Relaxed structures: InGaAlAs3

Films of InGaAlAs3 with (010) faces were cut to different thicknesses. Each has the bulk's composition, and bare surfaces. Indices refer to the conventional cell of the ordered crystal (Imm2). On the tetragonal axes of the simpler crystal in which Al and Ga aren't told apart, (010) is of the type {100}. The in-plane lattice was held at the bulk's, and all atoms relaxed.

The (010) surface of InGaAlAs3 (Imm2), 4.2 Å film, relaxed in PBE (VASP):
12
Lattice="17.6809 0 0 0 4.1577 0 0 0 15.0831" pbc="T T F"
As 13.293 0 5.961
As 1.835 0 6.401
As 7.646 0 6.394
In 14.456 2.079 7.043
Ga 8.678 2.079 7.313
Al 2.716 2.079 7.437
Al 11.556 0 7.646
Ga 17.518 0 7.77
In 5.615 0 8.04
As 10.675 2.079 8.682
As 16.486 2.079 8.689
As 4.453 2.079 9.122

The (010) surface of InGaAlAs3 (Imm2), 6.2 Å film, relaxed in PBE (VASP):
18
Lattice="17.6809 0 0 0 4.1577 0 0 0 17.1661" pbc="T T F"
As 7.502 0 6.195
As 1.479 0 6.306
As 13.032 0 6.285
Al 2.674 2.079 6.928
Ga 8.687 2.079 6.892
In 14.503 2.079 6.856
Ga 0.347 0 8.583
In 6.201 0 8.583
Al 11.978 0 8.583
As 4.508 2.079 8.583
As 10.522 2.079 8.583
As 16.556 2.079 8.583
Al 2.674 2.079 10.238
Ga 8.687 2.079 10.274
In 14.503 2.079 10.31
As 1.479 0 10.86
As 13.032 0 10.881
As 7.502 0 10.971

The (010) surface of InGaAlAs3 (Imm2), 8.3 Å film, relaxed in PBE (VASP):
24
Lattice="17.6809 0 0 0 4.1577 0 0 0 19.2492" pbc="T T F"
As 7.534 0 6.189
As 12.971 0 6.248
As 1.523 0 6.284
Al 2.636 2.079 7.048
Ga 8.651 2.079 7.005
In 14.381 2.079 6.965
Ga 0.221 0 8.42
In 6.093 0 8.453
Al 11.86 0 8.469
As 16.479 2.079 8.557
As 4.446 2.079 8.693
As 10.45 2.079 8.694
As 1.609 0 10.555
As 13.286 0 10.557
As 7.639 0 10.692
Al 3.019 2.079 10.78
Ga 9.061 2.079 10.829
In 14.934 2.079 10.796
Al 11.477 0 12.201
Ga 17.492 0 12.244
In 5.541 0 12.284
As 4.131 2.079 13.001
As 10.363 2.079 12.966
As 16.374 2.079 13.06
